Relaxed structures: Cs4AsI

In Cs4AsI, one As atom in 4 was replaced by Ge or Te. All runs used one cell of 24 atoms, in which the atoms and the lattice relaxed.

Cs4AsI (R-3m), relaxed in N12 (VASP):
{"group": "R-3m", "cell": {"a": 6.381, "c": 30.465}, "sites": [["As", "3a", 0, 0, 0], ["Cs", "6c", 0, 0, 0.1124], ["Cs", "6c", 0, 0, 0.3595], ["I", "3b", 0, 0, 0.5]]}

Cs4AsI (R-3m), relaxed in r2SCAN+D3(BJ)-ATM (our DFT code):
{"group": "R-3m", "cell": {"a": 6.339, "c": 29.684}, "sites": [["As", "3a", 0, 0, 0], ["Cs", "6c", 0, 0, 0.1148], ["Cs", "6c", 0, 0, 0.361], ["I", "3b", 0, 0, 0.5]]}

Cs4AsI (R-3m), relaxed in HSE06 (VASP):
{"group": "R-3m", "cell": {"a": 6.401, "c": 30.21}, "sites": [["As", "3a", 0, 0, 0], ["Cs", "6c", 0, 0, 0.1122], ["Cs", "6c", 0, 0, 0.3594], ["I", "3b", 0, 0, 0.5]]}

Cs4AsI (R-3m), relaxed in LDA (SIESTA):
{"group": "R-3m", "cell": {"a": 6.14, "c": 28.215}, "sites": [["As", "3a", 0, 0, 0], ["Cs", "6c", 0, 0, 0.1167], ["Cs", "6c", 0, 0, 0.3583], ["I", "3b", 0, 0, 0.5]]}

Ge substituting for As in Cs4AsI (R-3m), 1 in 4, relaxed in r2SCAN (our DFT code) (doubtful):
{"group": "R-3m", "cell": {"a": 12.801, "c": 30.359}, "sites": [["As", "9e", 0, 0.5, 0], ["Cs", "6c", 0, 0, 0.1186], ["Cs", "6c", 0, 0, 0.3617], ["Cs", "18h", 0.0009, 0.5005, 0.1135], ["Cs", "18h", 0.0044, 0.5022, 0.3613], ["Ge", "3a", 0, 0, 0], ["I", "3b", 0, 0, 0.5], ["I", "9d", 0, 0.5, 0.5]]}

Ge substituting for As in Cs4AsI (R-3m), 1 in 4, relaxed in PBEsol (our DFT code):
{"group": "R-3m", "cell": {"a": 12.514, "c": 29.984}, "sites": [["As", "9e", 0, 0.5, 0], ["Cs", "6c", 0, 0, 0.118], ["Cs", "6c", 0, 0, 0.3619], ["Cs", "18h", 0.0006, 0.5003, 0.1134], ["Cs", "18h", 0.0038, 0.5019, 0.3615], ["Ge", "3a", 0, 0, 0], ["I", "3b", 0, 0, 0.5], ["I", "9d", 0, 0.5, 0.5]]}

Ge substituting for As in Cs4AsI (R-3m), 1 in 4, relaxed in N12 (VASP):
{"group": "R-3m", "cell": {"a": 12.792, "c": 30.74}, "sites": [["As", "9e", 0, 0.5, 0], ["Cs", "6c", 0, 0, 0.1172], ["Cs", "6c", 0, 0, 0.3603], ["Cs", "18h", 0.0009, 0.5004, 0.1121], ["Cs", "18h", 0.0035, 0.5018, 0.3603], ["Ge", "3a", 0, 0, 0], ["I", "3b", 0, 0, 0.5], ["I", "9d", 0, 0.5, 0.5]]}

Ge substituting for As in Cs4AsI (R-3m), 1 in 4, relaxed in r2SCAN+D3(BJ)-ATM (our DFT code):
{"group": "R-3m", "cell": {"a": 12.701, "c": 30.002}, "sites": [["As", "9e", 0, 0.5, 0], ["Cs", "6c", 0, 0, 0.1193], ["Cs", "6c", 0, 0, 0.362], ["Cs", "18h", 0.0008, 0.5004, 0.1143], ["Cs", "18h", 0.0038, 0.5019, 0.3616], ["Ge", "3a", 0, 0, 0], ["I", "3b", 0, 0, 0.5], ["I", "9d", 0, 0.5, 0.5]]}

Ge substituting for As in Cs4AsI (R-3m), 1 in 4, relaxed in LDA (SIESTA):
{"group": "R-3m", "cell": {"a": 12.293, "c": 28.416}, "sites": [["As", "9e", 0, 0.5, 0], ["Cs", "6c", 0, 0, 0.1198], ["Cs", "6c", 0, 0, 0.3596], ["Cs", "18h", 0.0005, 0.5002, 0.8835], ["Cs", "18h", 0.0025, 0.5012, 0.3586], ["Ge", "3a", 0, 0, 0], ["I", "3b", 0, 0, 0.5], ["I", "9d", 0, 0.5, 0.5]]}

Te substituting for As in Cs4AsI (R-3m), 1 in 4, relaxed in r2SCAN (our DFT code):
{"group": "R-3m", "cell": {"a": 12.801, "c": 30.883}, "sites": [["As", "9e", 0, 0.5, 0], ["Cs", "6c", 0, 0, 0.1193], ["Cs", "6c", 0, 0, 0.3635], ["Cs", "18h", 0.0047, 0.5024, 0.1125], ["Cs", "18h", 0.0115, 0.5057, 0.3619], ["I", "3b", 0, 0, 0.5], ["I", "9d", 0, 0.5, 0.5], ["Te", "3a", 0, 0, 0]]}

Te substituting for As in Cs4AsI (R-3m), 1 in 4, relaxed in PBEsol (our DFT code):
{"group": "R-3m", "cell": {"a": 12.544, "c": 30.395}, "sites": [["As", "9e", 0, 0.5, 0], ["Cs", "6c", 0, 0, 0.1192], ["Cs", "6c", 0, 0, 0.3634], ["Cs", "18h", 0.0048, 0.5024, 0.1125], ["Cs", "18h", 0.011, 0.5055, 0.3619], ["I", "3b", 0, 0, 0.5], ["I", "9d", 0, 0.5, 0.5], ["Te", "3a", 0, 0, 0]]}

Te substituting for As in Cs4AsI (R-3m), 1 in 4, relaxed in N12 (VASP):
{"group": "R-3m", "cell": {"a": 12.812, "c": 31.036}, "sites": [["As", "9e", 0, 0.5, 0], ["Cs", "6c", 0, 0, 0.1184], ["Cs", "6c", 0, 0, 0.3622], ["Cs", "18h", 0.0045, 0.5022, 0.1118], ["Cs", "18h", 0.0111, 0.5055, 0.3608], ["I", "3b", 0, 0, 0.5], ["I", "9d", 0, 0.5, 0.5], ["Te", "3a", 0, 0, 0]]}

Te substituting for As in Cs4AsI (R-3m), 1 in 4, relaxed in r2SCAN+D3(BJ)-ATM (our DFT code):
{"group": "R-3m", "cell": {"a": 12.709, "c": 30.527}, "sites": [["As", "9e", 0, 0.5, 0], ["Cs", "6c", 0, 0, 0.12], ["Cs", "6c", 0, 0, 0.3638], ["Cs", "18h", 0.0046, 0.5023, 0.1132], ["Cs", "18h", 0.0114, 0.5057, 0.3623], ["I", "3b", 0, 0, 0.5], ["I", "9d", 0, 0.5, 0.5], ["Te", "3a", 0, 0, 0]]}

Te substituting for As in Cs4AsI (R-3m), 1 in 4, relaxed in HSE06 (VASP):
{"group": "R-3m", "cell": {"a": 12.852, "c": 31.056}, "sites": [["As", "9e", 0, 0.5, 0], ["Cs", "6c", 0, 0, 0.1186], ["Cs", "6c", 0, 0, 0.3616], ["Cs", "18h", 0.0058, 0.5029, 0.111], ["Cs", "18h", 0.0105, 0.5053, 0.3607], ["I", "3b", 0, 0, 0.5], ["I", "9d", 0, 0.5, 0.5], ["Te", "3a", 0, 0, 0]]}

Te substituting for As in Cs4AsI (R-3m), 1 in 4, relaxed in LDA (SIESTA):
{"group": "R-3m", "cell": {"a": 12.294, "c": 29.044}, "sites": [["As", "9e", 0, 0.5, 0], ["Cs", "6c", 0, 0, 0.1219], ["Cs", "6c", 0, 0, 0.362], ["Cs", "18h", 0.0049, 0.5024, 0.1147], ["Cs", "18h", 0.0106, 0.5053, 0.3604], ["I", "3b", 0, 0, 0.5], ["I", "9d", 0, 0.5, 0.5], ["Te", "3a", 0, 0, 0]]}
